Crystal record: NaCaI3 (Pnma)

NaCaI3 was built from RbPbI3 (Pnma) by replacing Pb by Ca, then replacing Rb by Na.

Method
PBEsol: plane-wave DFT (VASP), gave the structure
PBE0@PBE: hybrid DFT (GPAW), at the PBEsol geometry
PET-OMAD-S: machine-learned potential, relaxed for itself

Computing times, on virtual CPUs of a shared server
Method | k-points | One run
PBEsol (VASP) | 2×5×1 | not given
PBE0@PBE (GPAW) | 1×3×1 | 98 s on 6 CPUs
PET-OMAD-S | n/a | under 1 s on 1 CPU
One run is the wall time to compute the 20-atom cell from scratch, at fixed geometry with those k-points, plus any analysis of its bands, orbitals and charges, which differs between methods.

An atom moved by 0.9 Å as the cell relaxed, so its bonds may not be those that it was built with. Spin-orbit coupling is left out of the properties listed below, though the crystal holds I. The formation energy's elemental references include the I2 molecule.

Structure
The crystal is orthorhombic (Pnma). Its primitive cell in POSCAR format:
NaCaI3
1.0
10.8055 0 0
0 4.5012 0
0 0 15.8069
Na I Ca
4 12 4
Direct
0.5051 0.75 0.1444
0.4949 0.25 0.8556
0.0051 0.75 0.3556
0.9949 0.25 0.6444
0.0047 0.25 0.885
0.5047 0.25 0.615
0.4953 0.75 0.385
0.8219 0.75 0.7015
0.3219 0.75 0.7985
0.6781 0.25 0.2015
0.3368 0.25 0.0411
0.1781 0.25 0.2985
0.1632 0.75 0.5411
0.6632 0.75 0.9589
0.8368 0.25 0.4589
0.9953 0.75 0.115
0.1722 0.75 0.9588
0.3278 0.25 0.4588
0.6722 0.75 0.5412
0.8278 0.25 0.0412

Properties
Property | PBEsol | PBE0@PBE | PET-OMAD-S
Band gap (eV) | 3.45 | 5.42 | n/a
Formation energy (eV/atom) | −1.621 | n/a | −1.581
Volume per atom (Å³) | 38.44 | n/a | 38.03
Bulk modulus (GPa) | n/a | n/a | 9

In PBEsol the gap is direct; the valence edge is mainly I p; the conduction edge is mainly Ca d.

Stability
At 0 K, PET-OMAD-S finds no imaginary vibration in a supercell of 80 atoms.